Relaxed structures: BP

In BP, one P atom in 18 was replaced by Si, Sn or Te. All runs used one cell of 36 atoms, in which the atoms and the lattice relaxed.

Si substituting for P in BP (P63mc), 1 in 18, relaxed in r2SCAN (VASP):
{"group": "R3m", "cell": {"a": 9.566, "c": 15.912}, "sites": [["B", "3a", 0, 0, 0.2781], ["B", "3a", 0, 0, 0.6112], ["B", "3a", 0, 0, 0.9419], ["B", "9b", 0.1058, 0.5529, 0.7798], ["B", "9b", 0.1099, 0.555, 0.4443], ["B", "9b", 0.1104, 0.5552, 0.1114], ["B", "18c", 0.0002, 0.334, 0.6117], ["P", "3a", 0, 0, 0.4024], ["P", "3a", 0, 0, 0.7357], ["P", "9b", 0.1102, 0.5551, 0.9024], ["P", "9b", 0.1108, 0.5554, 0.2358], ["P", "9b", 0.1108, 0.2216, 0.9018], ["P", "18c", 0.0003, 0.3345, 0.7359], ["Si", "3a", 0, 0, 0.0684]]}

Sn substituting for P in BP (P63mc), 1 in 18, relaxed in r2SCAN (VASP):
{"group": "R3m", "cell": {"a": 9.628, "c": 16.037}, "sites": [["B", "3a", 0, 0, 0.2776], ["B", "3a", 0, 0, 0.611], ["B", "3a", 0, 0, 0.9318], ["B", "9b", 0.0881, 0.5441, 0.7839], ["B", "9b", 0.1083, 0.5541, 0.4434], ["B", "9b", 0.11, 0.555, 0.1114], ["B", "18c", 0.0004, 0.3322, 0.9455], ["P", "3a", 0, 0, 0.4023], ["P", "3a", 0, 0, 0.7353], ["P", "9b", 0.1075, 0.5538, 0.904], ["P", "9b", 0.1101, 0.5551, 0.5663], ["P", "9b", 0.1105, 0.5553, 0.2361], ["P", "18c", 0.0015, 0.3347, 0.0694], ["Sn", "3a", 0, 0, 0.0672]]}

Sn substituting for P in BP (P63mc), 1 in 18, relaxed in PBEsol (VASP):
{"group": "R3m", "cell": {"a": 9.6, "c": 15.993}, "sites": [["B", "3a", 0, 0, 0.2648], ["B", "3a", 0, 0, 0.6111], ["B", "3a", 0, 0, 0.9444], ["B", "9b", 0.0883, 0.5441, 0.1173], ["B", "9b", 0.1084, 0.5542, 0.7766], ["B", "9b", 0.1101, 0.555, 0.4448], ["B", "18c", 0.0004, 0.3321, 0.2789], ["P", "3a", 0, 0, 0.0687], ["P", "3a", 0, 0, 0.7357], ["P", "9b", 0.1078, 0.5539, 0.2375], ["P", "9b", 0.1098, 0.5549, 0.8996], ["P", "9b", 0.1105, 0.5552, 0.5694], ["P", "18c", 0.0014, 0.3346, 0.4026], ["Sn", "3a", 0, 0, 0.4003]]}

Te substituting for P in BP (P63mc), 1 in 18, relaxed in r2SCAN (VASP):
{"group": "R3m", "cell": {"a": 9.669, "c": 15.931}, "sites": [["B", "3a", 0, 0, 0.2647], ["B", "3a", 0, 0, 0.6099], ["B", "3a", 0, 0, 0.9444], ["B", "9b", 0.0876, 0.5438, 0.1155], ["B", "9b", 0.1092, 0.5546, 0.7768], ["B", "9b", 0.1111, 0.5555, 0.4447], ["B", "18c", 0.0009, 0.3338, 0.9451], ["P", "3a", 0, 0, 0.0692], ["P", "3a", 0, 0, 0.7358], ["P", "9b", 0.1077, 0.5538, 0.2381], ["P", "9b", 0.1077, 0.5539, 0.9005], ["P", "9b", 0.1111, 0.2222, 0.9031], ["P", "18c", 0.0005, 0.3368, 0.4028], ["Te", "3a", 0, 0, 0.4023]]}

Te substituting for P in BP (P63mc), 1 in 18, relaxed in PBEsol (VASP):
{"group": "R3m", "cell": {"a": 9.644, "c": 15.881}, "sites": [["B", "3a", 0, 0, 0.2645], ["B", "3a", 0, 0, 0.6099], ["B", "3a", 0, 0, 0.9444], ["B", "9b", 0.0875, 0.5438, 0.1156], ["B", "9b", 0.1093, 0.5546, 0.7767], ["B", "9b", 0.1111, 0.2221, 0.778], ["B", "18c", 0.001, 0.3339, 0.9451], ["P", "3a", 0, 0, 0.0693], ["P", "3a", 0, 0, 0.7357], ["P", "9b", 0.1075, 0.5537, 0.9005], ["P", "9b", 0.1078, 0.5539, 0.2383], ["P", "9b", 0.1111, 0.2221, 0.9031], ["P", "18c", 0.0003, 0.3368, 0.4028], ["Te", "3a", 0, 0, 0.4023]]}
